Hexagonal Hf4Ni3 from first principles

This crystal was derived from Ta4Ni3 (P6/mmm) by replacing Ta by Hf.

We optimised the atoms and lattice with plane-wave r2SCAN in our DFT code, keeping the symmetry. For comparison we relaxed it with PBEsol (our DFT code), the machine-learned potential MACE-MPA-0 and LDA (VASP).

Computing times, on virtual CPUs of a shared AMD EPYC server
Method | k-points | One run
r2SCAN (our DFT code) | 9×9×8 | 59 s on 1 CPU
PBEsol (our DFT code) | 9×9×8 | 37 s on 1 CPU
LDA (VASP) | 9×9×8 | not given
r2SCAN+rVV10 (our DFT code) | 9×9×8 | 36 s on 1 CPU
MACE-MPA-0 | n/a | under 1 s on 1 CPU
PBEsol+DMFT (w2dynamics) | 10×10×8 | not given
One run is the wall time to compute the 7-atom cell from scratch, at fixed geometry with those k-points, plus any analysis of its bands, orbitals and charges, which differs between methods. DMFT's k-points and times are for primitive cells, which can have fewer atoms, and one run covers its bands and all the iterations of its loop.

A machine-learned potential finds that this structure, once disturbed, distorts and gains at least 13 meV per atom. The properties listed below are for a state with no moment on Ni. The density of states is a broadened average over interpolated bands, and can be 20% or more from the value at the Fermi level itself.

Property | r2SCAN | PBEsol | MACE-MPA-0 | LDA
Formation energy (eV/atom) | −0.242 | −0.294 | −0.264 | −0.324
Volume per atom (Å³) | 16.23 | 15.90 | 16.76 | 15.37
Bulk modulus (GPa) | 150 | 155 | 136 | n/a
Density of states at E_F (states/eV per atom) | 0.74 | 0.74 | n/a | 0.69
Shear modulus (GPa) | 66 | 68 | 59 | n/a
Debye temperature from elasticity (K) | 296 | 299 | 281 | n/a
Highest phonon at Γ (cm⁻¹) | n/a | 271 | 210 | n/a

It has no band gap in r2SCAN, and the states at the Fermi level are mainly Hf d and Ni d. Dynamical mean-field theory (PBEsol+DMFT in w2dynamics; U = 8.5 eV and J = 0.93 eV on Ni d) describes the paramagnet at 600 K. Such results depend on U and J. The paramagnet is a Fermi liquid. It has a mass enhancement of 1.1 and no large unscreened d moment.

At 0 K, PBEsol finds no imaginary vibration at the zone centre, though MACE-MPA-0 finds it unstable, with imaginary vibration in a supercell of 56 atoms (down to 34i cm⁻¹).

The crystal is hexagonal, P6/mmm (No. 191), with a = 4.998 Å, c = 5.252 Å. Its sites are Ni 3g (0, 1/2, 1/2); Hf 2c (1/3, 2/3, 0), 2e (0, 0, 0.254).